Relaxed structures: SrRuGa

Films of SrRuGa with (101) faces were cut to different thicknesses. Each has the bulk's composition, and bare surfaces. Indices refer to the conventional cell of the ordered crystal (P4/nmm). The in-plane lattice was held at the bulk's, and all atoms relaxed.

SrRuGa (P4/nmm), relaxed in r2SCAN:
{"group": "P4/nmm", "origin": 2, "cell": {"a": 4.586, "c": 6.782}, "sites": [["Ga", "2c", 0.25, 0.25, 0.1456], ["Ru", "2a", 0.25, 0.75, 0], ["Sr", "2c", 0.25, 0.25, 0.6861]]}

The (101) surface of SrRuGa (P4/nmm), 3.8 Å film, relaxed in r2SCAN:
6
Lattice="8.1873 0 0 0 4.5855 0 0 0 16.0057" pbc="T T F"
Ga 7.258 0 6.234
Sr 3.908 2.293 6.759
Ru 6.619 2.293 7.759
Ru 5.899 0 8.247
Sr 0.423 0 9.246
Ga 5.26 2.293 9.771

The (101) surface of SrRuGa (P4/nmm), 3.8 Å film, relaxed in PBEsol:
6
Lattice="8.1102 0 0 0 4.5437 0 0 0 16.0057" pbc="T T F"
Ga 7.206 0 6.235
Sr 3.874 2.272 6.781
Ru 6.558 2.272 7.745
Ru 5.842 0 8.261
Sr 0.417 0 9.225
Ga 5.195 2.272 9.771

The (101) surface of SrRuGa (P4/nmm), 7.5 Å film, relaxed in r2SCAN:
12
Lattice="8.1873 0 0 0 4.5855 0 0 0 19.7695" pbc="T T F"
Ga 6.149 0 6.585
Ru 6.803 2.293 7.215
Sr 3.955 2.293 7.632
Sr 0.456 0 8.304
Ru 5.627 0 9.03
Ga 6.525 2.293 9.635
Ga 3.422 0 10.134
Ru 4.32 2.293 10.739
Sr 1.304 2.293 11.466
Sr 5.993 0 12.137
Ru 3.144 0 12.554
Ga 3.798 2.293 13.185

The (101) surface of SrRuGa (P4/nmm), 7.5 Å film, relaxed in PBEsol:
12
Lattice="8.1102 0 0 0 4.5437 0 0 0 19.7695" pbc="T T F"
Ga 6.081 0 6.573
Ru 6.711 2.272 7.241
Sr 3.903 2.272 7.664
Sr 0.436 0 8.308
Ru 5.579 0 9.033
Ga 6.48 2.272 9.654
Ga 3.373 0 10.115
Ru 4.275 2.272 10.737
Sr 1.307 2.272 11.462
Sr 5.95 0 12.106
Ru 3.143 0 12.529
Ga 3.773 2.272 13.196

The (101) surface of SrRuGa (P4/nmm), 11.3 Å film, relaxed in r2SCAN:
18
Lattice="8.1873 0 0 0 4.5855 0 0 0 23.5333" pbc="T T F"
Ga 6.142 0 6.55
Ru 6.812 2.293 7.176
Sr 3.944 2.293 7.644
Sr 0.451 0 8.29
Ru 5.615 0 8.995
Ga 6.478 2.293 9.58
Ga 3.47 0 10.25
Ru 4.334 2.293 10.815
Sr 1.292 2.293 11.496
Sr 6.085 0 12.038
Ru 3.043 0 12.718
Ga 3.906 2.293 13.283
Ga 0.898 0 13.953
Ru 1.761 2.293 14.538
Sr 6.926 2.293 15.244
Sr 3.433 0 15.889
Ru 0.564 0 16.358
Ga 1.234 2.293 16.983

The (101) surface of SrRuGa (P4/nmm), 11.3 Å film, relaxed in PBEsol:
18
Lattice="8.1102 0 0 0 4.5437 0 0 0 23.5333" pbc="T T F"
Ga 6.069 0 6.558
Ru 6.722 2.272 7.215
Sr 3.893 2.272 7.694
Sr 0.426 0 8.314
Ru 5.552 0 9.015
Ga 6.439 2.272 9.617
Ga 3.41 0 10.252
Ru 4.289 2.272 10.82
Sr 1.276 2.272 11.504
Sr 6.031 0 12.029
Ru 3.018 0 12.713
Ga 3.896 2.272 13.281
Ga 0.868 0 13.916
Ru 1.755 2.272 14.518
Sr 6.881 2.272 15.219
Sr 3.414 0 15.84
Ru 0.585 0 16.318
Ga 1.238 2.272 16.976

The (101) surface of SrRuGa (P4/nmm), 15.1 Å film, relaxed in r2SCAN:
24
Lattice="8.1873 0 0 0 4.5855 0 0 0 27.2971" pbc="T T F"
Ga 6.142 0 6.534
Ru 6.795 2.293 7.167
Sr 3.937 2.293 7.624
Sr 0.436 0 8.289
Ru 5.604 0 8.978
Ga 6.472 2.293 9.572
Ga 3.448 0 10.221
Ru 4.31 2.293 10.779
Sr 1.263 2.293 11.514
Sr 6.059 0 12.019
Ru 3.034 0 12.69
Ga 3.855 2.293 13.238
Ga 0.95 0 14.059
Ru 1.771 2.293 14.608
Sr 6.934 2.293 15.278
Sr 3.543 0 15.784
Ru 0.495 0 16.518
Ga 1.357 2.293 17.077
Ga 6.521 0 17.725
Ru 7.389 2.293 18.319
Sr 4.37 2.293 19.009
Sr 0.868 0 19.673
Ru 6.197 0 20.13
Ga 6.851 2.293 20.763

The (101) surface of SrRuGa (P4/nmm), 15.1 Å film, relaxed in PBEsol:
24
Lattice="8.1102 0 0 0 4.5437 0 0 0 27.2971" pbc="T T F"
Ga 6.064 0 6.558
Ru 6.702 2.272 7.223
Sr 3.884 2.272 7.693
Sr 0.412 0 8.322
Ru 5.547 0 9.019
Ga 6.435 2.272 9.626
Ga 3.392 0 10.239
Ru 4.269 2.272 10.805
Sr 1.251 2.272 11.529
Sr 6.009 0 12.03
Ru 3.008 0 12.7
Ga 3.839 2.272 13.255
Ga 0.921 0 14.042
Ru 1.752 2.272 14.597
Sr 6.862 2.272 15.268
Sr 3.509 0 15.768
Ru 0.491 0 16.492
Ga 1.368 2.272 17.058
Ga 6.436 0 17.671
Ru 7.324 2.272 18.278
Sr 4.348 2.272 18.975
Sr 0.877 0 19.604
Ru 6.169 0 20.074
Ga 6.806 2.272 20.739
